Relaxed structures: C4Cl2F6Te

In C4Cl2F6Te, every Cl atom was replaced by Br or I. Each began in the structure of C4Cl2F6Te, and the atoms and the lattice relaxed within its symmetry.

C4Cl2F6Te (C2/c), relaxed in r2SCAN+D3(BJ):
{"group": "C2/c", "cell": {"a": 9.492, "b": 10.868, "c": 8.948, "beta": 106.57}, "sites": [["C", "8f", 0.127, 0.2892, 0.6829], ["C", "8f", 0.2292, 0.2, 0.2961], ["Cl", "8f", 0.1694, 0.4123, 0.0232], ["F", "8f", 0.056, 0.1906, 0.6098], ["F", "8f", 0.1499, 0.1079, 0.2258], ["F", "8f", 0.1512, 0.2823, 0.3445], ["Te", "4e", 0, 0.4264, 0.75]]}

C4Cl2F6Te (C2/c), relaxed in rVV10:
{"group": "C2/c", "cell": {"a": 9.505, "b": 10.734, "c": 8.963, "beta": 106.07}, "sites": [["C", "8f", 0.1292, 0.2856, 0.6827], ["C", "8f", 0.2267, 0.2031, 0.2964], ["Cl", "8f", 0.1716, 0.4141, 0.0263], ["F", "8f", 0.0578, 0.1842, 0.6092], ["F", "8f", 0.1466, 0.2872, 0.3459], ["F", "8f", 0.1472, 0.108, 0.2254], ["Te", "4e", 0, 0.4272, 0.75]]}

C4Cl2F6Te (C2/c), relaxed in r2SCAN+D4:
{"group": "C2/c", "cell": {"a": 9.501, "b": 10.914, "c": 8.948, "beta": 106.65}, "sites": [["C", "8f", 0.127, 0.29, 0.6831], ["C", "8f", 0.2293, 0.1992, 0.2957], ["Cl", "8f", 0.1692, 0.4125, 0.0234], ["F", "8f", 0.0561, 0.1918, 0.6099], ["F", "8f", 0.15, 0.1074, 0.2252], ["F", "8f", 0.1513, 0.2811, 0.344], ["Te", "4e", 0, 0.4265, 0.75]]}

C4Cl2F6Te (C2/c), relaxed in HSE06+D3(BJ):
{"group": "C2/c", "cell": {"a": 9.613, "b": 10.902, "c": 9.025, "beta": 106.64}, "sites": [["C", "8f", 0.1269, 0.2913, 0.6844], ["C", "8f", 0.2317, 0.1959, 0.2944], ["Cl", "8f", 0.1642, 0.4114, 0.0194], ["F", "8f", 0.0589, 0.1926, 0.6134], ["F", "8f", 0.1532, 0.2764, 0.3406], ["F", "8f", 0.1559, 0.1031, 0.2261], ["Te", "4e", 0, 0.4263, 0.75]]}

C4Br2F6Te (C2/c), relaxed in rVV10:
{"group": "C2/c", "cell": {"a": 9.408, "b": 11.242, "c": 9.2, "beta": 104.44}, "sites": [["Br", "8f", 0.1855, 0.4158, 0.0327], ["C", "8f", 0.128, 0.2866, 0.68], ["C", "8f", 0.2268, 0.2061, 0.3017], ["F", "8f", 0.0547, 0.1906, 0.61], ["F", "8f", 0.1448, 0.1169, 0.2335], ["F", "8f", 0.1478, 0.2884, 0.3508], ["Te", "4e", 0, 0.4239, 0.75]]}

C4Br2F6Te (C2/c), relaxed in r2SCAN+D4:
{"group": "C2/c", "cell": {"a": 9.414, "b": 11.528, "c": 9.161, "beta": 105.42}, "sites": [["Br", "8f", 0.1824, 0.4141, 0.0314], ["C", "8f", 0.1259, 0.2926, 0.6812], ["C", "8f", 0.2294, 0.2003, 0.3003], ["F", "8f", 0.0529, 0.2003, 0.6114], ["F", "8f", 0.1474, 0.1149, 0.2325], ["F", "8f", 0.1532, 0.2796, 0.3487], ["Te", "4e", 0, 0.4236, 0.75]]}

C4Br2F6Te (C2/c), relaxed in HSE06+D3(BJ):
{"group": "C2/c", "cell": {"a": 9.492, "b": 11.454, "c": 9.229, "beta": 105.43}, "sites": [["Br", "8f", 0.1777, 0.4134, 0.0273], ["C", "8f", 0.1259, 0.2935, 0.6822], ["C", "8f", 0.2311, 0.1977, 0.2992], ["F", "8f", 0.0552, 0.2005, 0.6142], ["F", "8f", 0.1519, 0.111, 0.2335], ["F", "8f", 0.1544, 0.2765, 0.3458], ["Te", "4e", 0, 0.4239, 0.75]]}

C4I2F6Te (C2/c), relaxed in rVV10:
{"group": "C2/c", "cell": {"a": 9.365, "b": 12.492, "c": 9.375, "beta": 103.61}, "sites": [["C", "8f", 0.1249, 0.2942, 0.6768], ["C", "8f", 0.2292, 0.2047, 0.3053], ["F", "8f", 0.0476, 0.2097, 0.6073], ["F", "8f", 0.1424, 0.1277, 0.2364], ["F", "8f", 0.154, 0.2811, 0.3548], ["I", "8f", 0.2044, 0.421, 0.049], ["Te", "4e", 0, 0.4203, 0.75]]}

C4I2F6Te (C2/c), relaxed in r2SCAN+D4:
{"group": "C2/c", "cell": {"a": 9.369, "b": 13.172, "c": 9.26, "beta": 105.29}, "sites": [["C", "8f", 0.1238, 0.3032, 0.6797], ["C", "8f", 0.2306, 0.1941, 0.3023], ["F", "8f", 0.0475, 0.2233, 0.6107], ["F", "8f", 0.1446, 0.1214, 0.2337], ["F", "8f", 0.1571, 0.2651, 0.3509], ["I", "8f", 0.2003, 0.4178, 0.0541], ["Te", "4e", 0, 0.4197, 0.75]]}

C4I2F6Te (C2/c), relaxed in HSE06+D3(BJ):
{"group": "C2/c", "cell": {"a": 9.403, "b": 12.764, "c": 9.353, "beta": 104.66}, "sites": [["C", "8f", 0.1245, 0.3021, 0.6804], ["C", "8f", 0.2312, 0.1936, 0.3021], ["F", "8f", 0.0508, 0.2196, 0.6136], ["F", "8f", 0.1481, 0.1179, 0.2362], ["F", "8f", 0.1568, 0.2659, 0.3493], ["I", "8f", 0.1944, 0.4165, 0.0465], ["Te", "4e", 0, 0.4211, 0.75]]}

C4Br2F6Te (C2/c), held on the lattice of C4Cl2F6Te, relaxed in r2SCAN+D3(BJ):
{"group": "C2/c", "cell": {"a": 9.489, "b": 10.863, "c": 8.951, "beta": 106.55}, "sites": [["Br", "8f", 0.1866, 0.4146, 0.0364], ["C", "8f", 0.125, 0.2875, 0.6793], ["C", "8f", 0.2308, 0.2044, 0.2997], ["F", "8f", 0.0525, 0.1897, 0.6049], ["F", "8f", 0.1478, 0.1154, 0.226], ["F", "8f", 0.1555, 0.287, 0.3515], ["Te", "4e", 0, 0.4254, 0.75]]}

C4Br2F6Te (C2/c), held on the lattice of C4Cl2F6Te, relaxed in rVV10:
{"group": "C2/c", "cell": {"a": 9.505, "b": 10.729, "c": 8.965, "beta": 106.05}, "sites": [["Br", "8f", 0.1903, 0.4163, 0.0388], ["C", "8f", 0.127, 0.2835, 0.6783], ["C", "8f", 0.2285, 0.2082, 0.3002], ["F", "8f", 0.0541, 0.1831, 0.6031], ["F", "8f", 0.1451, 0.1165, 0.2254], ["F", "8f", 0.1508, 0.2926, 0.3529], ["Te", "4e", 0, 0.426, 0.75]]}

C4Br2F6Te (C2/c), held on the lattice of C4Cl2F6Te, relaxed in r2SCAN+D4:
{"group": "C2/c", "cell": {"a": 9.503, "b": 10.889, "c": 8.955, "beta": 106.57}, "sites": [["Br", "8f", 0.1862, 0.4146, 0.0365], ["C", "8f", 0.1248, 0.2878, 0.6794], ["C", "8f", 0.2312, 0.2042, 0.2996], ["F", "8f", 0.0524, 0.1903, 0.6051], ["F", "8f", 0.1482, 0.1154, 0.2261], ["F", "8f", 0.156, 0.2867, 0.3513], ["Te", "4e", 0, 0.4254, 0.75]]}

C4Br2F6Te (C2/c), held on the lattice of C4Cl2F6Te, relaxed in HSE06+D3(BJ):
{"group": "C2/c", "cell": {"a": 9.615, "b": 10.922, "c": 9.022, "beta": 106.73}, "sites": [["Br", "8f", 0.1808, 0.4137, 0.0334], ["C", "8f", 0.1242, 0.2893, 0.6805], ["C", "8f", 0.2339, 0.2013, 0.2981], ["F", "8f", 0.0537, 0.1922, 0.6078], ["F", "8f", 0.1539, 0.1118, 0.2267], ["F", "8f", 0.1588, 0.2823, 0.3481], ["Te", "4e", 0, 0.4251, 0.75]]}
